TiIrRhZn (F-43m)

This crystal was built from TaIrRhZn (I-4m2) by replacing Ta by Ti.

How was it computed?
The geometry is from r2SCAN (VASP, 450 eV cutoff) under symmetry constraints. Single-point runs followed with RPA@r2SCAN (VASP). Values from PBEsol (Quantum ESPRESSO) and the machine-learned potential PET-OMat-S follow a separate relaxation.

Computing times, on virtual CPUs of a shared Intel Xeon server
Method | k-points | One run
r2SCAN (VASP) | 12×12×12 | not given
r2SCAN (GPAW) | 12×12×12 | 4.8 min on 2 CPUs
PBEsol (Quantum ESPRESSO) | 12×12×12 | not given
OFR2 (VASP) | 12×12×12 | not given
SCAN (VASP) | 12×12×12 | not given
RPA@r2SCAN (VASP) | n/a | not given
PET-OMat-S | n/a | under 1 s on 1 CPU
PBEsol+DMFT (w2dynamics) | 16×16×16 | not given
One run is the wall time to compute the 4-atom cell from scratch, at fixed geometry with those k-points, plus any analysis of its bands, orbitals and charges, which differs between methods. The RPA's time for a cell covers about twenty starts of its program, on the primitive cell and several k-meshes, which count as one run. DMFT's k-points and times are for primitive cells, which can have fewer atoms, and one run covers its bands and all the iterations of its loop.

The RPA's numerical error is about 5 meV per atom in a crystal with a clear gap and 15 in one without, or at times three times that, so it doesn't resolve smaller differences. The density of states is a broadened average over interpolated bands, and can be 20% or more from the value at the Fermi level itself. A review of the runs doubts the density of states, as the average over energy may be far from the value at the Fermi level itself, and can even change the other way.

Where are the atoms?
The crystal is cubic (F-43m). Its primitive cell in JSON:
{"lattice_angstrom": [[-2.1469, 2.1469, 3.0362], [2.1469, -2.1469, 3.0362], [2.1469, 2.1469, -3.0362]], "species": ["Zn", "Rh", "Ti", "Ir"], "fractional": [[0.5, 0.5, 0.0], [0.25, 0.75, 0.5], [0.0, 0.0, 0.0], [0.75, 0.25, 0.5]]}

What does the calculation predict?
Property | Method and value
Formation energy (eV/atom) | r2SCAN gives −0.842, PBEsol gives −0.747, RPA@r2SCAN gives −0.789, PET-OMat-S gives −0.742
Volume per atom (Å³) | r2SCAN gives 13.99, PBEsol gives 13.73, PET-OMat-S gives 14.28
Bulk modulus (GPa) | PET-OMat-S gives 208
Density of states within 0.4 eV of E_F (states/eV per atom) | r2SCAN gives 0.23, PBEsol gives 0.25

It has no band gap in r2SCAN, and the states at the Fermi level are mainly Rh d, Ir d and Ti d. Dynamical mean-field theory (PBEsol+DMFT in w2dynamics; U = 4.5 eV and J = 0.67 eV on Rh d; U = 3.7 eV and J = 0.57 eV on Ti d) describes the paramagnet at 600 K. Such results depend on U and J. The paramagnet is a Fermi liquid. It has a mass enhancement of 1.1 and no large unscreened d moment.

What is known of its stability?
At 0 K, PET-OMat-S finds no imaginary vibration in a supercell of 32 atoms.